Crystal record: MgIn3Ga2O8 (Imm2)

MgIn3Ga2O8 was modelled from MgGa5O8 (F-43m) by replacing 60% of the Ga by In in an ordered pattern.

Method
VASP relaxed the cell in r2SCAN, with PBE PAW potentials (O, Mg, Ga_d, In_d), a 520 eV cutoff, Gaussian smearing of 0.1 eV. A copy was also relaxed with PBEsol (VASP) and the machine-learned potential SevenNet-0.

Computing times, on virtual CPUs of a shared Intel Xeon server
Method | k-points | One run
r2SCAN (VASP) | 7×7×7 | 3.9 min on 6 CPUs
PBEsol (VASP) | 7×7×7 | 2.7 min on 4 CPUs
r2SCAN+D3(BJ) (VASP) | 7×7×7 | 7.2 min on 6 CPUs
HSE06 (VASP) | 6×6×6 | 88 min on 16 CPUs
SevenNet-0 | n/a | under 1 s on 1 CPU
One run is the wall time to compute the 14-atom cell from scratch, at fixed geometry with those k-points, plus any analysis of its bands, orbitals and charges, which differs between methods. HSE06 (VASP) takes its exact exchange from every second k-point along each axis.

Optical values are for the mean permittivity over polarisations, from direct transitions, broadened by 0.1 eV or more, and lack excitons, local fields and phonons. They have a k-mesh of their own (10×10×10), which can leave them a few per cent off. Free electrons have Gaussian fillings of 0.2 eV here, and an assumed damping of 0.1 eV. In tests on transparent crystals, the index at 589 nm was typically 11% too high in PBEsol and 6% too high in r2SCAN. In tests on known metals, the reflectance of orange or red light was typically 5 points off, but up to 30 in coloured ones such as copper and gold.

Structure
data_MgIn3Ga2O8
_symmetry_space_group_name_H-M 'Imm2'
_symmetry_Int_Tables_number 44
_cell_length_a 6.124
_cell_length_b 6.399
_cell_length_c 8.823
_cell_angle_alpha 90
_cell_angle_beta 90
_cell_angle_gamma 90
loop_
_atom_site_label
_atom_site_fract_x
_atom_site_fract_y
_atom_site_fract_z
O1 0.2361 0 0.6012
O2 0 0.2067 0.3794
O3 0.2579 0 0.1436
O4 0 0.2802 0.8733
Mg1 0 0 0.0026
In1 0 0.5 0.256
Ga1 0.2533 0 0.373
In2 0 0.2521 0.6252

Properties
Formation energy (eV/atom): r2SCAN gives −1.978, PBEsol gives −1.829, SevenNet-0 gives −1.756
Volume per atom (Å³): r2SCAN gives 12.35, PBEsol gives 12.35, SevenNet-0 gives 12.83
Reflectance at 589 nm (%): r2SCAN gives 4.0, PBEsol gives 3.8
Refractive index at 589 nm: r2SCAN gives 1.18, PBEsol gives 1.38

It has no band gap in r2SCAN, and the states at the Fermi level are mainly O p and In s. It has none in HSE06 either.

Stability
At 0 K, SevenNet-0 finds no imaginary vibration at the zone centre. Its r2SCAN energy of mixing from MgGa5O8 and MgIn5O8 in the F-43m structure is +18 meV/atom.